Relaxed structures: Mg4FeCu15In4

A second Fe atom was put on Cu sites at different distances from the first, in Fe-doped MgCu4In. All runs used one cell of 24 atoms, in which the atoms and the lattice relaxed.

Mg4FeCu15In4 (R3m), spin-polarized, relaxed in r2SCAN:
{"group": "R3m", "cell": {"a": 9.902, "c": 12.115}, "sites": [["Cu", "9b", 0.0842, 0.1685, 0.5409], ["Cu", "9b", 0.1667, 0.3335, 0.7081], ["Cu", "9b", 0.1672, 0.0836, 0.2094], ["Cu", "18c", 0.0846, 0.4176, 0.5418], ["Fe", "3a", 0, 0, 0.3754], ["In", "3a", 0, 0, 0.7483], ["In", "9b", 0.0013, 0.5006, 0.7501], ["Mg", "3a", 0, 0, 0.0012], ["Mg", "9b", 0.1683, 0.3366, 0.333]]}

Mg4FeCu15In4 (R3m), spin-polarized, relaxed in PBEsol:
{"group": "R3m", "cell": {"a": 9.822, "c": 12.121}, "sites": [["Cu", "9b", 0.0838, 0.1677, 0.5414], ["Cu", "9b", 0.1666, 0.0833, 0.2096], ["Cu", "9b", 0.167, 0.3339, 0.7083], ["Cu", "18c", 0.0843, 0.4173, 0.5417], ["Fe", "3a", 0, 0, 0.3759], ["In", "3a", 0, 0, 0.7486], ["In", "9b", 0.1676, 0.3353, 0.0826], ["Mg", "3a", 0, 0, 0.0018], ["Mg", "9b", 0.1673, 0.3345, 0.3327]]}

Mg2FeCu7In2 (Cmm2), close pair, spin-polarized, relaxed in r2SCAN:
{"group": "Cmm2", "cell": {"a": 9.927, "b": 9.931, "c": 6.988}, "sites": [["Cu", "4d", 0.1244, 0, 0.6268], ["Cu", "4d", 0.1268, 0.5, 0.6254], ["Cu", "4e", 0, 0.1258, 0.3757], ["Cu", "8f", 0.125, 0.2501, 0.1252], ["Cu", "8f", 0.2491, 0.1247, 0.8746], ["Fe", "4e", 0, 0.3788, 0.3726], ["In", "4d", 0.2498, 0, 0.249], ["In", "4e", 0, 0.2497, 0.7503], ["Mg", "2a", 0, 0, 0.003], ["Mg", "2b", 0, 0.5, 0.9936], ["Mg", "4c", 0.25, 0.25, 0.5022]]}

Mg2FeCu7In2 (Cmm2), close pair, spin-polarized, relaxed in PBEsol:
{"group": "Cmm2", "cell": {"a": 9.821, "b": 9.842, "c": 6.988}, "sites": [["Cu", "4d", 0.1244, 0, 0.6252], ["Cu", "4d", 0.1262, 0.5, 0.63], ["Cu", "4e", 0, 0.1265, 0.3746], ["Cu", "8f", 0.1246, 0.2519, 0.1266], ["Cu", "8f", 0.2475, 0.1251, 0.8756], ["Fe", "4e", 0, 0.3845, 0.3722], ["In", "4d", 0.2484, 0.5, 0.2495], ["In", "4e", 0, 0.2515, 0.745], ["Mg", "2a", 0, 0, 0.0019], ["Mg", "2b", 0, 0.5, 0.9983], ["Mg", "4c", 0.25, 0.25, 0.4989]]}

Mg2FeCu7In2 (P21), middle pair, spin-polarized, relaxed in r2SCAN:
{"group": "P2_1", "cell": {"a": 7.021, "b": 6.996, "c": 7.021, "beta": 90.04}, "sites": [["Cu", "2a", 0.1224, 0.3743, 0.3772], ["Cu", "2a", 0.1248, 0.1239, 0.1262], ["Cu", "2a", 0.127, 0.8738, 0.8739], ["Cu", "2a", 0.3746, 0.627, 0.3744], ["Cu", "2a", 0.3749, 0.3758, 0.6287], ["Cu", "2a", 0.3761, 0.8746, 0.1242], ["Cu", "2a", 0.3763, 0.1252, 0.8759], ["Fe", "2a", 0.1254, 0.6246, 0.6246], ["In", "2a", 0.0004, 0.249, 0.7534], ["In", "2a", 0.499, 0.2513, 0.2498], ["Mg", "2a", 0.2506, 0.4977, 0.0044], ["Mg", "2a", 0.2567, 0.0027, 0.5]]}

Mg2FeCu7In2 (P21), middle pair, spin-polarized, relaxed in PBEsol:
{"group": "P2_1", "cell": {"a": 6.969, "b": 6.961, "c": 6.97, "beta": 90.57}, "sites": [["Cu", "2a", 0.1221, 0.3736, 0.3779], ["Cu", "2a", 0.1238, 0.1244, 0.1268], ["Cu", "2a", 0.1262, 0.8747, 0.8733], ["Cu", "2a", 0.374, 0.6252, 0.3741], ["Cu", "2a", 0.3754, 0.8747, 0.1246], ["Cu", "2a", 0.3754, 0.3748, 0.6269], ["Cu", "2a", 0.3757, 0.1257, 0.8762], ["Fe", "2a", 0.1264, 0.6244, 0.6244], ["In", "2a", 0.0003, 0.2516, 0.7491], ["In", "2a", 0.4975, 0.7502, 0.7501], ["Mg", "2a", 0.249, 0.4987, 0.0026], ["Mg", "2a", 0.2532, 0.0019, 0.4996]]}

Mg2FeCu7In2 (Pm), far pair, spin-polarized, relaxed in r2SCAN:
{"group": "Pm", "cell": {"a": 4.951, "b": 4.956, "c": 7.034, "beta": 90.15}, "sites": [["Cu", "1a", 0.748, 0, 0.6251], ["Cu", "1b", 0.2495, 0.5, 0.1252], ["Cu", "1b", 0.7504, 0.5, 0.1251], ["Cu", "2c", 0.0036, 0.2516, 0.3736], ["Cu", "2c", 0.4969, 0.2497, 0.8757], ["Fe", "1a", 0.2483, 0, 0.6252], ["In", "1a", 0.5035, 0, 0.2499], ["In", "1b", 0.9989, 0.5, 0.7514], ["Mg", "1a", 0.9947, 0, 0.0028], ["Mg", "1b", 0.5057, 0.5, 0.4967]]}

Mg2FeCu7In2 (Pm), far pair, spin-polarized, relaxed in PBEsol:
{"group": "Pm", "cell": {"a": 4.949, "b": 4.907, "c": 6.967, "beta": 90.65}, "sites": [["Cu", "1a", 0.7477, 0, 0.3754], ["Cu", "1b", 0.2496, 0.5, 0.8749], ["Cu", "1b", 0.75, 0.5, 0.8754], ["Cu", "2c", 0.0025, 0.2508, 0.6259], ["Cu", "2c", 0.4967, 0.2491, 0.1252], ["Fe", "1a", 0.2477, 0, 0.3753], ["In", "1a", 0.5013, 0, 0.7464], ["In", "1b", 0.0051, 0.5, 0.2509], ["Mg", "1a", 0.9958, 0, 0.9996], ["Mg", "1b", 0.5044, 0.5, 0.5]]}
